Ti3Ni2PdGe3 (Amm2)

This crystal was built from TiPdGe (P-62m) by replacing 66.7% of the Pd by Ni in an ordered pattern.

Method
We optimised the atoms and lattice with plane-wave r2SCAN in our DFT code, keeping the symmetry. For comparison we relaxed it with the hybrid HSEsol (our DFT code), PBEsol (our DFT code) and the machine-learned potential PET-OMat-S.

Computing times, on virtual CPUs of a shared AMD EPYC server
Method | k-points | One run
r2SCAN (our DFT code) | 6×6×8 | 98 s on 1 CPU
PBEsol (our DFT code) | 6×6×8 | 68 s on 1 CPU
r2SCAN-L (VASP) | 6×6×8 | not given
HSEsol (our DFT code) | 6×6×8 | 87 s on 6 CPUs
PET-OMat-S | n/a | under 1 s on 1 CPU
One run is the wall time to compute the 9-atom cell from scratch, at fixed geometry with those k-points, plus any analysis of its bands, orbitals and charges, which differs between methods.

The properties listed below are for a state with no moment on Ni. HSEsol tends to make a metal's bands too wide and its moments too large, so a GGA is often nearer to measurement. HSEsol is HSE06's screened hybrid on PBEsol in place of PBE. The density of states is a broadened average over interpolated bands, and can be 20% or more from the value at the Fermi level itself.

Structure
Orthorhombic, Amm2 (No. 38), with a = 3.717 Å, b = 10.790 Å, c = 6.423 Å
Ti 4d (0, 0.2105, 0.216), 2a (0, 0, 0.583)
Ge 2a (0, 0, 0.981), 4e (1/2, 0.3276, 0.008)
Ni 4e (1/2, 0.3752, 0.368)
Pd 2b (1/2, 0, 0.251)

Stability
At 0 K, r2SCAN finds no imaginary vibration at the zone centre, though PET-OMat-S finds it unstable, with imaginary vibration in a supercell of 72 atoms (down to 25i cm⁻¹). Its r2SCAN energy of mixing from TiPdGe and TiNiGe in the P-62m structure is +4 meV/atom.

Properties
Property | r2SCAN | HSEsol | PBEsol | PET-OMat-S
Formation energy (eV/atom) | −0.682 | n/a | −0.728 | −0.646
Volume per atom (Å³) | 14.31 | 13.85 | 14.07 | 14.61
Bulk modulus (GPa) | n/a | n/a | 173 | 152
Density of states within 0.4 eV of E_F (states/eV per atom) | 0.62 | 0.36 | 0.69 | n/a
Shear modulus (GPa) | n/a | n/a | 82 | 67
Debye temperature from elasticity (K) | n/a | n/a | 449 | 411

It has no band gap in r2SCAN, and the states at the Fermi level are mainly Ti d and Ni d. It has none in HSEsol either.